Relaxed structures: GaAlSeS

Superlattices of GaAlSeS and GaInSeS were built with (0001) interfaces. Each has n planes of Al and then n of In, and n was varied. Indices refer to the conventional cell of the ordered crystal (P3m1). Each stands free: its atoms and lattice relaxed, so the two kinds of layer share one in-plane lattice. The two pure crystals are given unstrained, in the same structure.

Ga2AlInSe2S2 (P3m1), 1 + 1 superlattice, relaxed in rev-vdW-DF2 (VASP):
{"group": "P3m1", "cell": {"a": 3.772, "c": 15.922}, "sites": [["Al", "1a", 0, 0, 0.6501], ["Ga", "1a", 0, 0, 0.4939], ["Ga", "1a", 0, 0, 0.9832], ["In", "1a", 0, 0, 0.1484], ["S", "1c", "2/3", "1/3", 0.2274], ["S", "1c", "2/3", "1/3", 0.7103], ["Se", "1b", "1/3", "2/3", 0.4191], ["Se", "1b", "1/3", "2/3", 0.9082]]}

Ga2AlInSe2S2 (P3m1), 1 + 1 superlattice, relaxed in r2SCAN+D3(BJ) (VASP):
{"group": "P3m1", "cell": {"a": 3.741, "c": 16.007}, "sites": [["Al", "1a", 0, 0, 0.6496], ["Ga", "1a", 0, 0, 0.4953], ["Ga", "1a", 0, 0, 0.9836], ["In", "1a", 0, 0, 0.1468], ["S", "1c", "2/3", "1/3", 0.2242], ["S", "1c", "2/3", "1/3", 0.7083], ["Se", "1b", "1/3", "2/3", 0.4222], ["Se", "1b", "1/3", "2/3", 0.9105]]}

Ga2AlInSe2S2 (P3m1), 2 + 2 superlattice, relaxed in HSE06+D3 (VASP):
{"group": "P3m1", "cell": {"a": 3.744, "c": 32.706}, "sites": [["Al", "1a", 0, 0, 0.5765], ["Al", "1a", 0, 0, 0.8212], ["Ga", "1a", 0, 0, 0.2455], ["Ga", "1a", 0, 0, 0.5005], ["Ga", "1a", 0, 0, 0.7452], ["Ga", "1a", 0, 0, 0.9903], ["In", "1a", 0, 0, 0.0705], ["In", "1a", 0, 0, 0.3257], ["S", "1c", "2/3", "1/3", 0.1079], ["S", "1c", "2/3", "1/3", 0.3631], ["S", "1c", "2/3", "1/3", 0.6053], ["S", "1c", "2/3", "1/3", 0.85], ["Se", "1b", "1/3", "2/3", 0.2099], ["Se", "1b", "1/3", "2/3", 0.4648], ["Se", "1b", "1/3", "2/3", 0.7096], ["Se", "1b", "1/3", "2/3", 0.9546]]}

Ga2AlInSe2S2 (P3m1), 2 + 2 superlattice, relaxed in rev-vdW-DF2 (VASP):
{"group": "P3m1", "cell": {"a": 3.772, "c": 31.833}, "sites": [["Al", "1a", 0, 0, 0.5778], ["Al", "1a", 0, 0, 0.8222], ["Ga", "1a", 0, 0, 0.2445], ["Ga", "1a", 0, 0, 0.4997], ["Ga", "1a", 0, 0, 0.7441], ["Ga", "1a", 0, 0, 0.9888], ["In", "1a", 0, 0, 0.0715], ["In", "1a", 0, 0, 0.3271], ["S", "1c", "2/3", "1/3", 0.111], ["S", "1c", "2/3", "1/3", 0.3666], ["S", "1c", "2/3", "1/3", 0.6079], ["S", "1c", "2/3", "1/3", 0.8523], ["Se", "1b", "1/3", "2/3", 0.207], ["Se", "1b", "1/3", "2/3", 0.4623], ["Se", "1b", "1/3", "2/3", 0.7066], ["Se", "1b", "1/3", "2/3", 0.9513]]}

Ga2AlInSe2S2 (P3m1), 2 + 2 superlattice, relaxed in r2SCAN+D3(BJ) (VASP):
{"group": "P3m1", "cell": {"a": 3.74, "c": 32.052}, "sites": [["Al", "1a", 0, 0, 0.5778], ["Al", "1a", 0, 0, 0.8218], ["Ga", "1a", 0, 0, 0.2448], ["Ga", "1a", 0, 0, 0.5007], ["Ga", "1a", 0, 0, 0.7448], ["Ga", "1a", 0, 0, 0.9889], ["In", "1a", 0, 0, 0.0703], ["In", "1a", 0, 0, 0.3262], ["S", "1c", "2/3", "1/3", 0.109], ["S", "1c", "2/3", "1/3", 0.3649], ["S", "1c", "2/3", "1/3", 0.6071], ["S", "1c", "2/3", "1/3", 0.8512], ["Se", "1b", "1/3", "2/3", 0.2083], ["Se", "1b", "1/3", "2/3", 0.4642], ["Se", "1b", "1/3", "2/3", 0.7083], ["Se", "1b", "1/3", "2/3", 0.9523]]}

GaInSeS (P3m1), relaxed in HSE06+D3 (VASP):
{"group": "P3m1", "cell": {"a": 3.82, "c": 8.227}, "sites": [["Ga", "1a", 0, 0, 0.9739], ["In", "1a", 0, 0, 0.2927], ["S", "1c", "2/3", "1/3", 0.4371], ["Se", "1b", "1/3", "2/3", 0.837]]}

GaInSeS (P3m1), relaxed in rev-vdW-DF2 (VASP):
{"group": "P3m1", "cell": {"a": 3.851, "c": 7.989}, "sites": [["Ga", "1a", 0, 0, 0.9682], ["In", "1a", 0, 0, 0.2977], ["S", "1c", "2/3", "1/3", 0.4506], ["Se", "1b", "1/3", "2/3", 0.8241]]}

GaInSeS (P3m1), relaxed in r2SCAN+D3(BJ) (VASP):
{"group": "P3m1", "cell": {"a": 3.815, "c": 8.071}, "sites": [["Ga", "1a", 0, 0, 0.971], ["In", "1a", 0, 0, 0.2946], ["S", "1c", "2/3", "1/3", 0.444], ["Se", "1b", "1/3", "2/3", 0.831]]}
